Crystal record: Cd5S4Te (P3m1)

This crystal was derived from Hg5S4Te (P3m1) by replacing Hg by Cd.

How was it computed?
r2SCAN: meta-GGA DFT (our DFT code), gave the structure
G0W0@r2SCAN: many-body GW (VASP), at the r2SCAN geometry

Computing times, on virtual CPUs of a shared AMD EPYC server
Method | k-points | One run
r2SCAN (our DFT code) | 6×6×1 | 52 s on 2 CPUs
TM (VASP) | 6×6×1 | not given
CAM-B3LYP (VASP) | 4×4×1 | not given
HSE06 (VASP) | 4×4×1 | not given
G0W0@r2SCAN (VASP) | 3×3×1 | not given
One run is the wall time to compute the 20-atom cell from scratch, at fixed geometry with those k-points, plus any analysis of its bands, orbitals and charges, which differs between methods.

The G0W0@r2SCAN gap is rough, as its basis and k-mesh aren't fully converged. Spin-orbit coupling is left out of the properties listed below, though the crystal holds Te. The formation energy's elemental references include the S8 molecule.

What does the calculation predict?
Property | r2SCAN | G0W0@r2SCAN
Band gap (eV) | 0.16 | 0.64
Formation energy (eV/atom) | −0.743 | n/a
Volume per atom (Å³) | 27.19 | n/a

The r2SCAN gap is so narrow that the bands may be crossed or inverted. CAM-B3LYP typically makes a semiconductor's gap 2.5 eV too wide. The hybrid CAM-B3LYP in the program VASP disagrees on the band gap, giving 3.23 eV. mBJ in the program VASP has no result, as it failed a test of convergence.

What is known of its stability?
At 0 K, r2SCAN finds no imaginary vibration at the zone centre.

Where are the atoms?
The crystal is trigonal (P3m1). Its primitive cell in POSCAR format:
Cd5S4Te
1.0
4.256 0 0
-2.128 3.6858 0
0 0 34.6636
S Te Cd
8 2 10
Direct
0 0 0.0741
0 0 0.2653
0 0 0.4566
0.3333 0.6667 0.1697
0.3333 0.6667 0.361
0.3333 0.6667 0.5522
0.3333 0.6667 0.7653
0.3333 0.6667 0.9784
0 0 0.6563
0 0 0.8694
0 0 0.0004
0 0 0.1916
0 0 0.3829
0 0 0.5745
0 0 0.7876
0.3333 0.6667 0.096
0.3333 0.6667 0.2873
0.3333 0.6667 0.4785
0.3333 0.6667 0.6921
0.3333 0.6667 0.9052